Relaxed structures: RbMnP

One point defect at a time was put into RbMnP: P vacancy; Mn vacancy; H interstitial. The perfect cell has 24 atoms. Its lattice was held, and the atoms relaxed.

A neutral P vacancy in RbMnP (P4/nmm), 24-atom cell, spin-polarized, relaxed in PBEsol (doubtful: the run may have ended in a false, metastable or unconverged electronic or spin state):
{"group": "I4mm", "cell": {"a": 7.541, "c": 22.427}, "sites": [["Mn", "8d", 0, 0.2449, 0.5008], ["Mn", "8d", 0, 0.2466, 0.9986], ["P", "2a", 0, 0, 0.9417], ["P", "4b", 0, 0.5, 0.4462], ["P", "8c", 0.2453, 0.2453, 0.0551], ["Rb", "2a", 0, 0, 0.1451], ["Rb", "2a", 0, 0, 0.6446], ["Rb", "4b", 0, 0.5, 0.1441], ["Rb", "8c", 0.2486, 0.2486, 0.3563]]}

A neutral Mn vacancy in RbMnP (P4/nmm), 24-atom cell, spin-polarized, relaxed in PBEsol (doubtful: the run may have ended in a false, metastable or unconverged electronic or spin state):
{"group": "I-4m2", "cell": {"a": 7.541, "c": 22.427}, "sites": [["Mn", "2b", 0, 0, 0.5], ["Mn", "4f", 0, 0.5, 0.5031], ["Mn", "8g", 0.2425, 0.2425, 0.5], ["P", "8i", 0, 0.2514, 0.0468], ["P", "8i", 0, 0.2531, 0.5582], ["Rb", "8i", 0, 0.2433, 0.8585], ["Rb", "8i", 0, 0.2549, 0.3566]]}

A neutral H interstitial in RbMnP (P4/nmm), 24-atom cell, spin-polarized, relaxed in PBEsol (doubtful: the run may have ended in a false, metastable or unconverged electronic or spin state):
{"group": "I4mm", "cell": {"a": 7.541, "c": 22.427}, "sites": [["H", "2a", 0, 0, 0.7832], ["Mn", "8d", 0, 0.25, 0.4994], ["Mn", "8d", 0, 0.2531, 0.0009], ["P", "2a", 0, 0, 0.4439], ["P", "2a", 0, 0, 0.9488], ["P", "4b", 0, 0.5, 0.444], ["P", "8c", 0.2488, 0.2488, 0.5555], ["Rb", "2a", 0, 0, 0.1446], ["Rb", "2a", 0, 0, 0.6499], ["Rb", "4b", 0, 0.5, 0.1445], ["Rb", "8c", 0.2417, 0.2417, 0.8532]]}
